Relaxed structures: Sc2InGaO6

In Sc2InGaO6, every Sc atom was replaced by Al or Lu. Each began in the structure of Sc2InGaO6, and the atoms and the lattice relaxed within its symmetry.

Sc2InGaO6 (R3), relaxed in PBEsol (VASP):
{"group": "R3", "cell": {"a": 5.272, "c": 14.184}, "sites": [["Ga", "3a", 0, 0, 0.1484], ["In", "3a", 0, 0, 0.3615], ["O", "9b", 0.01, 0.3023, 0.2457], ["O", "9b", 0.0173, 0.6348, 0.4177], ["Sc", "3a", 0, 0, 0.6435], ["Sc", "3a", 0, 0, 0.8565]]}

Sc2InGaO6 (R3), relaxed in LDA (Quantum ESPRESSO):
{"group": "R3", "cell": {"a": 5.214, "c": 14.022}, "sites": [["Ga", "3a", 0, 0, 0.1485], ["In", "3a", 0, 0, 0.3617], ["O", "9b", 0.0099, 0.3019, 0.2457], ["O", "9b", 0.0176, 0.6355, 0.4175], ["Sc", "3a", 0, 0, 0.6437], ["Sc", "3a", 0, 0, 0.8565]]}

Al2InGaO6 (R3), relaxed in LDA (Quantum ESPRESSO):
{"group": "R3", "cell": {"a": 4.988, "c": 13.289}, "sites": [["Al", "3a", 0, 0, 0.6451], ["Al", "3a", 0, 0, 0.8519], ["Ga", "3a", 0, 0, 0.149], ["In", "3a", 0, 0, 0.3634], ["O", "9b", 0.0054, 0.3454, 0.913], ["O", "9b", 0.0325, 0.7352, 0.7505]]}

Lu2InGaO6 (R3), relaxed in PBEsol (VASP):
{"group": "R3", "cell": {"a": 5.431, "c": 14.513}, "sites": [["Ga", "3a", 0, 0, 0.1488], ["In", "3a", 0, 0, 0.3603], ["Lu", "3a", 0, 0, 0.6428], ["Lu", "3a", 0, 0, 0.8589], ["O", "9b", 0.0076, 0.6366, 0.4177], ["O", "9b", 0.0113, 0.2894, 0.2454]]}

Lu2InGaO6 (R3), relaxed in PBE (CP2K):
{"group": "R3", "cell": {"a": 5.499, "c": 14.725}, "sites": [["Ga", "3a", 0, 0, 0.1487], ["In", "3a", 0, 0, 0.3604], ["Lu", "3a", 0, 0, 0.6424], ["Lu", "3a", 0, 0, 0.8585], ["O", "9b", 0.0096, 0.6367, 0.4178], ["O", "9b", 0.0106, 0.291, 0.2455]]}

Al2InGaO6 (R3), held on the lattice of Sc2InGaO6, relaxed in PBEsol (VASP):
{"group": "R3", "cell": {"a": 5.272, "c": 14.184}, "sites": [["Al", "3a", 0, 0, 0.1503], ["Al", "3a", 0, 0, 0.3581], ["Ga", "3a", 0, 0, 0.8552], ["In", "3a", 0, 0, 0.6416], ["O", "9b", 0.0107, 0.3375, 0.4185], ["O", "9b", 0.065, 0.6936, 0.9131]]}

Al2InGaO6 (R3), held on the lattice of Sc2InGaO6, relaxed in PBE (CP2K):
{"group": "R3", "cell": {"a": 5.337, "c": 14.374}, "sites": [["Al", "3a", 0, 0, 0.6393], ["Al", "3a", 0, 0, 0.8491], ["Ga", "3a", 0, 0, 0.143], ["In", "3a", 0, 0, 0.358], ["O", "9b", 0.0011, 0.3415, 0.9156], ["O", "9b", 0.0266, 0.732, 0.7546]]}
